Computed properties of K4Li4SeS3 (I4mm)

This crystal was modelled from KLiSe (P4/nmm) by replacing 75% of the Se by S in an ordered pattern.

VASP relaxed the cell in PBEsol, with PBE PAW potentials (Li_sv, S, K_sv, Se), a 520 eV cutoff, Gaussian smearing of 0.02 eV. That geometry also served for the hybrid HSE06@PBE (GPAW).

Computing times, on virtual CPUs of a shared Intel Xeon server
Method | k-points | One run
PBEsol (VASP) | 5×5×5 | not given
HSE06@PBE (GPAW) | 3×3×3 | 3.3 min on 2 CPUs
One run is the wall time to compute the 12-atom cell from scratch, at fixed geometry with those k-points, plus any analysis of its bands, orbitals and charges, which differs between methods.

The formation energy's elemental references include the S8 molecule. The thermal expansion is from quasi-harmonic theory to first order, for the perfect crystal. Against 85 measured crystals, PBEsol's mean coefficient was typically 8% off in insulators and 12% in metals, mostly too low, and one time in ten a quarter off or more. The phonons were computed in supercells, with k-meshes of their own. The learned potential's expansion is only a rough guide: typically 10% off PBEsol's, and at times a third or more.

The crystal is tetragonal (I4mm). Its primitive cell in POSCAR format:
K4Li4SeS3
1.0
-4.3207 4.3207 0
-4.3207 -4.3207 0
4.3207 0 6.9832
Li K S Se
4 4 3 1
Direct
0.9931 0.5033 0.9965
0.5033 0.9931 0.9965
0.9931 0.9931 0.9965
0.5033 0.5033 0.9965
0.0804 0.0804 0.6609
0.5826 0.5826 0.6652
0.4214 0.9214 0.3429
0.9214 0.4214 0.3429
0.8424 0.8424 0.1848
0.6556 0.1556 0.8113
0.1556 0.6556 0.8113
0.3475 0.3475 0.195

At 0 K, PBEsol finds no imaginary vibration at the zone centre. Its PBEsol energy of mixing from KLiSe and KLiS in the P4/nmm structure is +4 meV/atom.

Method | Band gap (eV) | Formation energy (eV/atom) | Volume per atom (Å³) | Mean linear thermal expansion coefficient at 300 K (10⁻⁶/K)
PBEsol | 2.97 | −1.244 | 21.73 | 27.2
HSE06@PBE | 4.06 | n/a | n/a | n/a

In PBEsol the gap is nearly direct in this ordered cell; the valence edge is mainly S p and Se p; the conduction edge is mainly S s and K s.